Trigonal BiSb5S6 from first principles

This crystal was derived from BiSb5Te6 (P3m1; itself made from SbTe by substitution) by replacing Te by S.

We optimised the atoms and lattice with plane-wave PBE+D3(BJ) in VASP, keeping the symmetry.

Computing times, on virtual CPUs of a shared server
Method | k-points | One run
PBE+D3(BJ) (VASP) | 7×7×1 | 2.9 min on 1 CPU
r2SCAN+rVV10 (VASP) | 7×7×1 | 20 min on 1 CPU
One run is the wall time to compute the 12-atom cell from scratch, at fixed geometry with those k-points, plus any analysis of its bands, orbitals and charges, which differs between methods.

The formation energy's elemental references include the S8 molecule.

Formation energy (eV/atom): PBE+D3(BJ) gives −0.296
Volume per atom (Å³): PBE+D3(BJ) gives 24.88

It has no band gap in PBE+D3(BJ).

The crystal is trigonal (P3m1). Its primitive cell in POSCAR format:
BiSb5S6
1.0
-1.9965 3.458 0
-1.9965 -3.458 0
0 0 21.6185
Sb S Bi
5 6 1
Direct
0 0 0.8749
0.6667 0.3333 0.7151
0.3333 0.6667 0.2874
0.6667 0.3333 0.4629
0.3333 0.6667 0.5409
0.6667 0.3333 0.9378
0.3333 0.6667 0.0548
0.6667 0.3333 0.2085
0.3333 0.6667 0.7936
0 0 0.6494
0 0 0.3526
0 0 0.1219

Bi has 6 S at 2.72 to 2.97 Å.